Relaxed structures: Fe5RhPt2

In Fe5RhPt2, one Rh atom in 4 was replaced by Ni, Pd or Ag. All runs used one cell of 32 atoms, in which the atoms and the lattice relaxed.

Ni substituting for Rh in Fe5RhPt2 (I4/mmm), 1 in 4, spin-polarized, relaxed in PBEsol:
{"group": "I4/mmm", "cell": {"a": 7.413, "c": 14.673}, "sites": [["Fe", "4c", 0, 0.5, 0], ["Fe", "4e", 0, 0, 0.2452], ["Fe", "16n", 0, 0.2441, 0.3748], ["Fe", "16n", 0, 0.2542, 0.1237], ["Ni", "2b", 0, 0, 0.5], ["Pt", "8f", 0.25, 0.25, 0.25], ["Pt", "8h", 0.2454, 0.2454, 0.5], ["Rh", "2a", 0, 0, 0], ["Rh", "4d", 0, 0.5, 0.25]]}

Ni substituting for Rh in Fe5RhPt2 (I4/mmm), 1 in 4, spin-polarized, relaxed in r2SCAN:
{"group": "I4/mmm", "cell": {"a": 7.683, "c": 14.396}, "sites": [["Fe", "4c", 0, 0.5, 0], ["Fe", "4e", 0, 0, 0.2342], ["Fe", "16n", 0, 0.2346, 0.3731], ["Fe", "16n", 0, 0.2605, 0.1228], ["Ni", "2b", 0, 0, 0.5], ["Pt", "8f", 0.25, 0.25, 0.25], ["Pt", "8h", 0.2442, 0.2442, 0.5], ["Rh", "2a", 0, 0, 0], ["Rh", "4d", 0, 0.5, 0.25]]}

Pd substituting for Rh in Fe5RhPt2 (I4/mmm), 1 in 4, spin-polarized, relaxed in PBEsol:
{"group": "I4/mmm", "cell": {"a": 7.455, "c": 14.693}, "sites": [["Fe", "4c", 0, 0.5, 0], ["Fe", "4e", 0, 0, 0.2514], ["Fe", "16n", 0, 0.2489, 0.1253], ["Fe", "16n", 0, 0.2527, 0.3748], ["Pd", "2b", 0, 0, 0.5], ["Pt", "8f", 0.25, 0.25, 0.25], ["Pt", "8h", 0.2494, 0.2494, 0], ["Rh", "2a", 0, 0, 0], ["Rh", "4d", 0, 0.5, 0.25]]}

Ag substituting for Rh in Fe5RhPt2 (I4/mmm), 1 in 4, spin-polarized, relaxed in PBEsol:
{"group": "I4/mmm", "cell": {"a": 7.469, "c": 14.718}, "sites": [["Ag", "2b", 0, 0, 0.5], ["Fe", "4c", 0, 0.5, 0], ["Fe", "4e", 0, 0, 0.2547], ["Fe", "16n", 0, 0.2462, 0.126], ["Fe", "16n", 0, 0.2574, 0.3746], ["Pt", "8f", 0.25, 0.25, 0.25], ["Pt", "8h", 0.2482, 0.2482, 0], ["Rh", "2a", 0, 0, 0], ["Rh", "4d", 0, 0.5, 0.25]]}

Ag substituting for Rh in Fe5RhPt2 (I4/mmm), 1 in 4, spin-polarized, relaxed in r2SCAN (doubtful: it relaxed to a cell whose proportions differ from the given one's by over 8%):
{"group": "I4/mmm", "cell": {"a": 7.949, "c": 13.683}, "sites": [["Ag", "2b", 0, 0, 0.5], ["Fe", "4c", 0, 0.5, 0], ["Fe", "4e", 0, 0, 0.2517], ["Fe", "16n", 0, 0.2484, 0.1257], ["Fe", "16n", 0, 0.2536, 0.3741], ["Pt", "8f", 0.25, 0.25, 0.25], ["Pt", "8h", 0.2488, 0.2488, 0], ["Rh", "2a", 0, 0, 0], ["Rh", "4d", 0, 0.5, 0.25]]}
